Relaxed structures: MgCu2P2O8

One point defect at a time was put into MgCu2P2O8: Cu vacancy (site 2 of 2); P-on-Cu antisite (site 2 of 2); P interstitial. The perfect cell has 26 atoms. Its lattice was held, and the atoms relaxed.

MgCu2P2O8 (P1), spin-polarized, relaxed in r2SCAN:
26
Lattice="-2.9237 4.9309 -0.0061 -1.585 -2.9533 5.977 5.1628 1.982 5.9619" pbc="T T T"
O 0.324 0.617 1.857
O -1.397 2.824 1.878
O -0.06 5.254 2.898
P -0.453 0.436 3.211
Mg -0.998 3.577 3.707
O 0.015 -0.821 3.9
O -0.163 1.71 4.048
O -0.588 3.723 5.654
O -2.681 1.293 5.798
O 2.155 1.295 5.793
Cu 0.34 1.994 5.948
Cu -4.496 1.992 5.952
P -2.205 0.047 6.521
P 2.631 0.049 6.517
O -0.696 0.164 6.835
O 1.216 5.097 6.824
Cu 0.29 -1.22 7.835
O 0.651 2.597 7.823
Cu 2.203 3.713 7.825
O 1.854 -0.127 7.85
O 3.191 2.303 8.87
P -0.126 2.415 9.177
Mg 2.253 0.626 9.679
O 0.342 1.159 9.866
O 0.164 3.69 10.014
O 2.663 0.772 11.626

A neutral Cu vacancy (site 2 of 2) in MgCu2P2O8 (P1), 26-atom cell, spin-polarized, relaxed in r2SCAN:
25
Lattice="-2.9237 4.9309 -0.0061 -1.585 -2.9533 5.977 5.1628 1.982 5.9619" pbc="T T T"
O 0.361 0.691 1.725
O -1.451 2.833 1.846
P -0.399 0.496 3.055
O 0.058 5.104 3.062
Mg -0.996 3.591 3.731
O -0.022 -0.791 3.762
O -0.128 1.724 3.964
O -2.909 1.219 5.677
O -0.591 3.582 5.707
O 2.109 1.128 5.819
Cu -1.537 -2.781 5.931
Cu 0.346 1.898 5.953
P -2.261 0.1 6.49
P 2.555 -0.103 6.626
O -0.81 0.423 6.706
O 1.196 4.991 6.862
Cu 2.181 3.718 7.839
O 1.831 -0.196 7.926
O 0.705 2.606 7.915
O 3.199 2.384 8.767
P -0.079 2.396 9.319
Mg 2.302 0.634 9.602
O 0.56 1.277 10.078
O 0.183 3.764 10.078
O 2.663 0.773 11.627

A neutral Cu vacancy (site 2 of 2) in MgCu2P2O8 (P1), 26-atom cell, spin-polarized, relaxed in PBEsol:
25
Lattice="-2.9092 4.9499 -0.0072 -1.5907 -2.974 5.9999 5.15 1.996 5.9765" pbc="T T T"
O 0.373 0.709 1.721
O -1.445 2.837 1.868
P -0.395 0.509 3.056
O 0.053 5.14 3.063
Mg -0.982 3.612 3.744
O -0.03 -0.788 3.77
O -0.11 1.742 3.968
O -2.918 1.194 5.698
O -0.592 3.574 5.729
O 2.086 1.099 5.824
Cu -1.546 -2.807 5.955
Cu 0.34 1.894 5.979
P -2.26 0.078 6.524
P 2.541 -0.123 6.656
O -0.807 0.414 6.739
O 1.199 5.013 6.885
O 0.699 2.631 7.925
Cu 2.176 3.74 7.864
O 1.807 -0.205 7.962
O 3.183 2.405 8.786
P -0.08 2.414 9.344
Mg 2.316 0.654 9.626
O 0.562 1.287 10.103
O 0.186 3.787 10.107
O 2.639 0.759 11.669

A neutral P-on-Cu antisite (site 2 of 2) in MgCu2P2O8 (P1), 26-atom cell, spin-polarized, relaxed in r2SCAN:
26
Lattice="-2.9237 4.9309 -0.0061 -1.585 -2.9533 5.977 5.1628 1.982 5.9619" pbc="T T T"
O -1.49 2.837 1.876
O 0.369 0.682 2.081
O -0.042 5.1 2.916
P -0.501 0.496 3.399
Mg -1.014 3.623 3.749
O 0.015 -0.755 4.061
O -0.247 1.79 4.166
Cu -4.028 2.282 5.54
O -2.523 1.182 5.707
O -0.541 3.796 5.663
O 2.207 1.346 5.781
Cu 0.539 2.222 5.914
P -2.308 -0.044 6.53
P 2.637 0.112 6.575
O 1.208 5.109 6.927
O -0.77 -0.044 6.993
P -0.049 -1.523 7.198
O 1.775 -0.059 7.82
O 0.652 2.519 7.828
Cu 2.124 3.704 7.89
O 3.193 2.315 8.952
P -0.149 2.366 9.181
Mg 2.165 0.543 9.639
O 0.128 3.7 9.901
O 0.392 1.202 9.977
O 2.685 0.677 11.641

A neutral P-on-Cu antisite (site 2 of 2) in MgCu2P2O8 (P1), 26-atom cell, spin-polarized, relaxed in PBEsol:
26
Lattice="-2.9092 4.9499 -0.0072 -1.5907 -2.974 5.9999 5.15 1.996 5.9765" pbc="T T T"
O -1.481 2.839 1.884
O 0.375 0.687 2.077
O -0.054 5.156 2.896
P -0.492 0.503 3.403
Mg -0.993 3.643 3.746
O 0.02 -0.754 4.075
O -0.238 1.805 4.178
Cu -3.996 2.297 5.549
O -2.512 1.181 5.733
O -0.56 3.786 5.685
O 2.178 1.324 5.811
Cu 0.514 2.206 5.94
P -2.293 -0.058 6.555
P 2.604 0.083 6.609
O -0.753 -0.045 7.027
O 1.189 5.121 6.977
P -0.012 -1.539 7.229
O 0.658 2.536 7.844
O 1.717 -0.104 7.854
Cu 2.127 3.718 7.915
O 3.178 2.329 8.972
P -0.156 2.394 9.204
Mg 2.159 0.567 9.663
O 0.125 3.731 9.93
O 0.367 1.215 10.003
O 2.687 0.675 11.666

A neutral P interstitial in MgCu2P2O8 (P1), 26-atom cell, spin-polarized, relaxed in r2SCAN:
27
Lattice="-2.9237 4.9309 -0.0061 -1.585 -2.9533 5.977 5.1628 1.982 5.9619" pbc="T T T"
O -1.396 2.815 1.814
O 0.545 0.568 1.878
P -0.433 0.324 3.014
O 0.216 4.804 3.177
O -0.182 -1.005 3.706
Mg -1.144 3.471 3.662
O -0.189 1.501 4.101
P 1.401 2.211 4.406
O 2.056 1.384 5.646
O -0.935 3.839 5.606
O -2.375 -1.26 5.673
O -2.505 1.278 5.754
Cu -4.341 1.954 5.908
P 2.564 0.08 6.415
P -2.13 -0.022 6.51
Cu -0.763 2.11 6.5
O 1.153 5.095 6.488
O -0.649 0.175 6.858
Cu 2.148 3.723 7.606
O 1.958 0.08 7.8
O 0.562 2.664 7.823
Cu 0.388 -1.025 8.245
O 3.259 2.365 8.628
P 0.058 2.387 9.279
Mg 2.678 0.666 9.604
O 0.98 1.452 9.991
O 0.084 3.727 10.03

A neutral P interstitial in MgCu2P2O8 (P1), 26-atom cell, spin-polarized, relaxed in PBEsol:
27
Lattice="-2.9092 4.9499 -0.0072 -1.5907 -2.974 5.9999 5.15 1.996 5.9765" pbc="T T T"
O -1.402 2.815 1.822
O 0.559 0.592 1.88
P -0.436 0.349 3.019
O 0.202 4.836 3.19
O -0.19 -0.988 3.718
Mg -1.147 3.485 3.667
O -0.193 1.531 4.111
P 1.417 2.226 4.397
O -0.921 3.84 5.615
O -2.352 -1.271 5.687
O 2.048 1.391 5.654
O -2.506 1.282 5.785
Cu -4.358 1.92 5.95
P 2.557 0.073 6.429
P -2.129 -0.031 6.54
Cu -0.797 2.123 6.546
O 1.171 5.115 6.505
O -0.645 0.19 6.914
Cu 2.13 3.744 7.646
O 1.945 0.072 7.823
O 0.553 2.672 7.838
Cu 0.391 -1.049 8.245
O 3.234 2.382 8.641
P 0.055 2.383 9.307
Mg 2.698 0.659 9.633
O 0.963 1.411 10.012
O 0.104 3.726 10.066
